Trigonal Lu2Sc3AgSe8 from first principles

Lu2Sc3AgSe8 was derived from Sc5AgSe8 (F-43m) by replacing 40% of the Sc by Al in an ordered pattern, then replacing Al by Lu.

HSE06: hybrid DFT, gave the structure
r2SCAN: meta-GGA DFT, relaxed for itself
DD-RSH-CAM+SOC: dielectric-dependent hybrid DFT, at the HSE06 geometry

Computing times, on virtual CPUs of a shared Intel Xeon server
Method | k-points | One run
HSE06 | 2×2×2 | 72 s on 2 CPUs
r2SCAN | 4×4×4 | 2.8 min on 1 CPU
DD-RSH-CAM+SOC | 3×3×3 | 6 min on 12 CPUs
One run is the wall time to compute the 14-atom cell from scratch, at fixed geometry with those k-points, plus any analysis of its bands, orbitals and charges, which differs between methods. One run of DD-RSH-CAM+SOC leaves out the run for its permittivity. Semilocal runs correct the energies, forces and stresses of HSE06 for a coarse k-mesh, and a single run's time leaves them out.

DD-RSH-CAM is a range-separated dielectric-dependent hybrid on PBE, with full exact exchange at short range and a share 1/ε∞ at long range. Its range is here the published mean, and isn't fitted. By the cell's electronic permittivity in r2SCAN, 1/ε∞ is 14.7%. The HSE06 k-mesh is coarse, which can put its gap about 0.05 eV off.

The crystal is trigonal (R3m). Its primitive cell in extended XYZ format, in Å:
14
Lattice="0 5.6793 5.6793 5.6793 0 5.6793 5.7254 5.7254 -0.0462" pbc="T T T"
Lu 8.571 8.571 8.467
Lu 7.189 7.189 4.17
Sc 7.181 4.211 7.147
Sc 4.211 4.211 4.178
Sc 4.211 7.181 7.147
Se 4.357 6.989 4.37
Se 4.401 4.401 6.958
Se 6.989 6.989 7.001
Se 6.989 4.357 4.37
Se 4.225 1.551 4.128
Se 4.175 4.175 1.504
Se 1.551 1.551 1.454
Se 1.551 4.225 4.128
Ag 5.701 5.701 -0.022

Sc has 6 Se at 2.66 to 2.79 Å; Ag has 4 Se at 2.64 to 2.65 Å.

Band gap (eV): HSE06 gives 2.28, r2SCAN gives 1.67, DD-RSH-CAM+SOC gives 2.58
Formation energy (eV/atom): HSE06 gives −1.770, r2SCAN gives −1.779
Volume per atom (Å³): HSE06 gives 26.49, r2SCAN gives 26.31
Harmonic-mean electron mass (m_e): r2SCAN gives 0.585
Harmonic-mean hole mass (m_e): r2SCAN gives 0.73

In HSE06 the gap is direct.

At 0 K, HSE06 finds no imaginary vibration at the zone centre.